Relaxed structures: AlWCN

One point defect at a time was put into AlWCN: C vacancy; N vacancy; W vacancy. The perfect cell has 36 atoms. Its lattice was held, and the atoms relaxed.

A neutral C vacancy in AlWCN (P3m1), 36-atom cell, relaxed in PBE (VASP):
{"group": "R3m", "cell": {"a": 9.374, "c": 17.036}, "sites": [["Al", "3a", 0, 0, 0.077], ["Al", "3a", 0, 0, 0.3988], ["Al", "3a", 0, 0, 0.7374], ["Al", "18c", 0.0005, 0.3327, 0.4043], ["C", "3a", 0, 0, 0.6137], ["C", "3a", 0, 0, 0.9588], ["C", "18c", 0.0023, 0.3284, 0.284], ["N", "9b", 0.1071, 0.5535, 0.7762], ["N", "9b", 0.1106, 0.2212, 0.4423], ["N", "9b", 0.111, 0.5555, 0.4399], ["W", "9b", 0.0984, 0.1967, 0.2292], ["W", "9b", 0.1017, 0.5509, 0.2315], ["W", "9b", 0.1082, 0.2164, 0.8972]]}

A neutral N vacancy in AlWCN (P3m1), 36-atom cell, relaxed in PBE (VASP):
{"group": "R3m", "cell": {"a": 9.374, "c": 17.036}, "sites": [["Al", "9b", 0.2152, 0.1076, 0.8599], ["Al", "9b", 0.221, 0.1105, 0.1827], ["Al", "9b", 0.2218, 0.1109, 0.5127], ["C", "9b", 0.2147, 0.1073, 0.0642], ["C", "9b", 0.2209, 0.4419, 0.0572], ["C", "9b", 0.2214, 0.4427, 0.4003], ["N", "3a", 0, 0, 0.2213], ["N", "3a", 0, 0, 0.5488], ["N", "18c", 0.001, 0.3383, 0.8846], ["W", "3a", 0, 0, 0.3421], ["W", "3a", 0, 0, 0.6736], ["W", "3a", 0, 0, 0.9988], ["W", "18c", 0.0026, 0.3443, 0.3403]]}

A neutral W vacancy in AlWCN (P3m1), 36-atom cell, relaxed in PBE (VASP):
{"group": "R3m", "cell": {"a": 9.374, "c": 17.036}, "sites": [["Al", "9b", 0.2181, 0.109, 0.8492], ["Al", "9b", 0.2209, 0.4419, 0.1811], ["Al", "9b", 0.2218, 0.1109, 0.1842], ["C", "9b", 0.2183, 0.4366, 0.3925], ["C", "9b", 0.2217, 0.4433, 0.0598], ["C", "9b", 0.2221, 0.4442, 0.7334], ["N", "3a", 0, 0, 0.2239], ["N", "3a", 0, 0, 0.5513], ["N", "3a", 0, 0, 0.8735], ["N", "18c", 0.0004, 0.3324, 0.5533], ["W", "3a", 0, 0, 0.3447], ["W", "3a", 0, 0, 0.6702], ["W", "18c", 0.015, 0.3376, 0.6763]]}
